Monoclinic Ba6SnPb2Ge3 from first principles

Ba6SnPb2Ge3 was built from Ba2SnGe (Amm2) by replacing 66.7% of the Sn by Pb in an ordered pattern.

Structure relaxed by r2SCAN in a DFT program. Relaxed separately: PBEsol and the machine-learned potential PET-OMat-S.

Computing times, on virtual CPUs of a shared Intel Xeon server
Method | k-points | One run
r2SCAN | 5×4×4 | 3.2 min on 4 CPUs
PBEsol | 5×4×4 | 3.6 min on 2 CPUs
PET-OMat-S | n/a | under 1 s on 1 CPU
One run is the wall time to compute the 12-atom cell from scratch, at fixed geometry with those k-points, plus any analysis of its bands, orbitals and charges, which differs between methods.

The density of states is a broadened average over interpolated bands, and can be 20% or more from the value at the Fermi level itself.

data_Ba6SnPb2Ge3
_symmetry_space_group_name_H-M 'C2'
_symmetry_Int_Tables_number 5
_cell_length_a 10.584
_cell_length_b 12.358
_cell_length_c 6.981
_cell_angle_alpha 90
_cell_angle_beta 101.46
_cell_angle_gamma 90
loop_
_atom_site_label
_atom_site_fract_x
_atom_site_fract_y
_atom_site_fract_z
Ge1 0.336 0.27 0.6636
Ge2 0 0.2725 0
Pb1 0.1657 0.1284 0.8326
Sn1 0 0.6327 0.5
Ba1 0.3337 0.3307 0.1653
Ba2 0 0.3326 0.5
Ba3 0.1683 0.0612 0.3345
Ba4 0 0.5617 0

At 0 K, r2SCAN finds no imaginary vibration at the zone centre.

Property | r2SCAN | PBEsol | PET-OMat-S
Formation energy (eV/atom) | −0.740 | −0.637 | −0.595
Volume per atom (Å³) | 37.29 | 35.64 | 38.33
Bulk modulus (GPa) | n/a | 31 | 26
Density of states within 0.4 eV of E_F (states/eV per atom) | 0.40 | 0.50 | n/a
Shear modulus (GPa) | n/a | 17 | 14
Debye temperature from elasticity (K) | n/a | 167 | 157

It has no band gap in r2SCAN.